Relaxed structures: MgAl3B8

One point defect at a time was put into MgAl3B8: Mg vacancy; Al vacancy (site 2 of 2). The perfect cell has 48 atoms. Its lattice was held, and the atoms relaxed.

A neutral Mg vacancy in MgAl3B8 (P6/mmm), 48-atom cell, relaxed in PBE (VASP):
{"group": "P6/mmm", "cell": {"a": 6.05, "c": 13.291}, "sites": [["Al", "1b", 0, 0, 0.5], ["Al", "2e", 0, 0, 0.2468], ["Al", "3g", 0, 0.5, 0.5], ["Al", "6i", 0, 0.5, 0.2498], ["B", "4h", "1/3", "2/3", 0.136], ["B", "4h", "1/3", "2/3", 0.3776], ["B", "12o", 0.1661, 0.3321, 0.1357], ["B", "12o", 0.1666, 0.3331, 0.3771], ["Mg", "3f", 0, 0.5, 0]]}

A neutral Al vacancy (site 2 of 2) in MgAl3B8 (P6/mmm), 48-atom cell, relaxed in PBE (VASP):
{"group": "P6/mmm", "cell": {"a": 6.05, "c": 13.291}, "sites": [["Al", "2e", 0, 0, 0.2589], ["Al", "3g", 0, 0.5, 0.5], ["Al", "6i", 0, 0.5, 0.2537], ["B", "4h", "1/3", "2/3", 0.1358], ["B", "4h", "1/3", "2/3", 0.3743], ["B", "12o", 0.1664, 0.3327, 0.1364], ["B", "12o", 0.1666, 0.3332, 0.3785], ["Mg", "1a", 0, 0, 0], ["Mg", "3f", 0, 0.5, 0]]}
